Crystal record: BaSbSe2F (P21/c)

The starting structure is Crystallography Open Database 1101163.

Method
We optimised the atoms and lattice with plane-wave r2SCAN+D3(BJ) in our DFT code, keeping the symmetry. For comparison we relaxed it with the hybrid HSE06+D3 (VASP) and rVV10 (our DFT code).

Computing times, on virtual CPUs of a shared AMD EPYC server
Method | k-points | One run
r2SCAN+D3(BJ) (our DFT code) | 3×3×2 | 53 s on 2 CPUs
r2SCAN+D3(BJ) (VASP) | 3×3×2 | not given
rVV10 (our DFT code) | 3×3×2 | 93 s on 2 CPUs
r2SCAN+rVV10 (VASP) | 3×3×2 | not given
HSE06+D3 (VASP) | 3×3×2 | not given
HSE12+SOC (our DFT code) | 3×3×2 | 3.6 min on 16 CPUs
One run is the wall time to compute the 20-atom cell from scratch, at fixed geometry with those k-points, plus any analysis of its bands, orbitals and charges, which differs between methods. Semilocal runs correct the energies, forces and stresses of HSE06+D3 (VASP) and HSE12+SOC (our DFT code) for a coarse k-mesh, and a single run's time leaves them out.

Spin-orbit coupling is left out of the properties listed below, though the crystal holds Sb. HSE06+D3 (VASP): In tests on layered crystals, this functional mostly had a layer's own lattice within 1%, but put the layers 2 to 3% too far apart. The HSE06+D3 k-mesh is coarse, which can put its gap about 0.05 eV off.

Structure
Monoclinic, P21/c (No. 14), with a = 14.322 Å, b = 6.214 Å, c = 6.179 Å, β = 91.9°
F 4e (0.0011, 0.752, 0.000)
Se 4e (0.3794, 0.046, 0.317), 4e (0.1923, 0.502, 0.266)
Sb 4e (0.3666, 0.466, 0.245)
Ba 4e (0.1051, 0.002, 0.260)

Stability
At 0 K, rVV10 finds no imaginary vibration at the zone centre, though the machine-learned potential SevenNet-0+D3(BJ) finds it unstable against strain.

Properties
Property | r2SCAN+D3(BJ) | HSE06+D3 | rVV10
Band gap (eV) | 1.44 | 2.03 | 0.85
Formation energy (eV/atom) | −1.939 | n/a | −1.801
Volume per atom (Å³) | 27.48 | 28.07 | 27.69
Bulk modulus (GPa) | n/a | n/a | 27
Harmonic-mean electron mass (m_e) | 0.409 | 0.398 | n/a
Harmonic-mean hole mass (m_e) | 2.31 | n/a | n/a

In r2SCAN+D3(BJ) the gap is indirect; the valence edge is mainly Se p; the conduction edge is mainly Sb p and Se p. In VASP, r2SCAN+D3(BJ) gives a harmonic-mean hole mass of 2.06 m_e.

Experiment
A sample of this composition has been made, with a cell that fits P-1 (Kabbour and Cario, 2006).